Relaxed structures: Ba2Sr4Bi3O2

Films of Ba2Sr4Bi3O2 were cut with (100) or (101) faces. Each has the bulk's composition, and bare surfaces. Indices refer to the conventional cell of the ordered crystal (I4/mmm). The in-plane lattice was held at the bulk's, and all atoms relaxed.

Ba2Sr4Bi3O2 (I4/mmm), relaxed in PBEsol (our DFT code):
{"group": "I4/mmm", "cell": {"a": 5.052, "c": 27.403}, "sites": [["Ba", "4e", 0, 0, 0.3082], ["Bi", "2a", 0, 0, 0], ["Bi", "4e", 0, 0, 0.172], ["O", "4e", 0, 0, 0.4004], ["Sr", "8g", 0, 0.5, 0.0829]]}

Ba2Sr4Bi3O2 (I4/mmm), relaxed in WC (SIESTA):
{"group": "I4/mmm", "cell": {"a": 5.054, "c": 27.475}, "sites": [["Ba", "4e", 0, 0, 0.3076], ["Bi", "2a", 0, 0, 0], ["Bi", "4e", 0, 0, 0.1726], ["O", "4e", 0, 0, 0.4006], ["Sr", "8g", 0, 0.5, 0.0829]]}

The (100) surface of Ba2Sr4Bi3O2 (I4/mmm), 7.6 Å film, relaxed in PBEsol (our DFT code):
33
Lattice="27.4027 0 0 0 5.0525 0 0 0 18.0525" pbc="T T F"
Bi 13.701 2.526 6.308
Sr 2.383 0 6.525
Sr 25.02 0 6.525
Sr 11.449 0 6.56
Sr 15.953 0 6.56
O 2.95 2.526 6.636
Bi 9.003 2.526 6.648
Bi 18.4 2.526 6.648
O 24.453 2.526 6.636
Ba 5.426 2.526 6.699
Ba 21.977 2.526 6.699
Bi 0 0 9.026
Bi 4.752 0 9.026
Ba 8.571 0 9.026
O 11.127 0 9.026
O 16.276 0 9.026
Ba 18.831 0 9.026
Bi 22.651 0 9.026
Sr 2.31 2.526 9.026
Sr 11.595 2.526 9.026
Sr 15.807 2.526 9.026
Sr 25.093 2.526 9.026
O 2.95 2.526 11.416
Ba 5.426 2.526 11.354
Bi 9.003 2.526 11.405
Bi 18.4 2.526 11.405
Ba 21.977 2.526 11.354
O 24.453 2.526 11.416
Sr 2.383 0 11.528
Sr 11.449 0 11.492
Sr 15.953 0 11.492
Sr 25.02 0 11.528
Bi 13.701 2.526 11.744

The (100) surface of Ba2Sr4Bi3O2 (I4/mmm), 7.6 Å film, relaxed in WC (SIESTA):
33
Lattice="27.4752 0 0 0 5.0542 0 0 0 18.0525" pbc="T T F"
Bi 13.738 2.527 6.328
Sr 2.394 0 6.539
Sr 25.082 0 6.539
Sr 11.468 0 6.552
Sr 16.007 0 6.552
O 2.929 2.527 6.608
Bi 8.993 2.527 6.618
Bi 18.482 2.527 6.618
O 24.546 2.527 6.608
Ba 5.458 2.527 6.712
Ba 22.018 2.527 6.712
Bi 0 0 9.026
Bi 4.762 0 9.026
Ba 8.585 0 9.026
O 11.157 0 9.026
O 16.318 0 9.026
Ba 18.89 0 9.026
Bi 22.713 0 9.026
Sr 2.313 2.527 9.026
Sr 11.619 2.527 9.026
Sr 15.856 2.527 9.026
Sr 25.162 2.527 9.026
Ba 5.458 2.527 11.341
Ba 22.018 2.527 11.341
O 2.929 2.527 11.445
Bi 8.993 2.527 11.435
Bi 18.482 2.527 11.435
O 24.546 2.527 11.445
Sr 2.394 0 11.514
Sr 11.468 0 11.501
Sr 16.007 0 11.501
Sr 25.082 0 11.514
Bi 13.738 2.527 11.724

The (101) surface of Ba2Sr4Bi3O2 (I4/mmm), 9.9 Å film, relaxed in PBEsol (our DFT code):
22
Lattice="5.0525 0 0 -2.5262 13.9323 0 0 0 22.1137" pbc="T T F"
Sr 0 1.727 6.551
O 2.526 2.291 6.751
Ba 2.526 4.673 7.243
Bi 2.526 8.309 7.77
Sr 0 10.666 8.156
Bi 2.526 12.95 8.408
Sr 2.526 1.213 9.034
Bi 0 3.682 9.379
Ba 0 7.391 10.134
O 0 9.939 10.509
Sr 2.526 10.384 10.63
Sr 0 0.8 11.484
O 2.526 1.245 11.605
Ba 2.526 3.792 11.98
Bi 2.526 7.502 12.735
Sr 0 9.971 13.08
Bi 2.526 12.166 13.705
Sr 2.526 0.518 13.958
Bi 0 2.875 14.344
Ba 0 6.511 14.871
O 0 8.893 15.363
Sr 2.526 9.457 15.563

The (101) surface of Ba2Sr4Bi3O2 (I4/mmm), 9.9 Å film, relaxed in WC (SIESTA):
22
Lattice="5.0542 0 0 -2.5271 13.9681 0 0 0 22.1137" pbc="T T F"
Sr 0 1.76 6.566
O 2.527 2.309 6.748
Ba 2.527 4.704 7.3
Bi 2.527 8.33 7.752
Sr 0 10.692 8.149
Bi 2.527 12.99 8.378
Sr 2.527 1.206 9.038
Bi 0 3.702 9.416
Ba 0 7.41 10.117
O 0 9.99 10.506
Sr 2.527 10.441 10.626
Sr 0 0.772 11.488
O 2.527 1.222 11.607
Ba 2.527 3.803 11.997
Bi 2.527 7.511 12.698
Sr 0 10.006 13.076
Bi 2.527 12.19 13.736
Sr 2.527 0.521 13.965
Bi 0 2.883 14.361
Ba 0 6.509 14.814
O 0 8.904 15.365
Sr 2.527 9.453 15.548
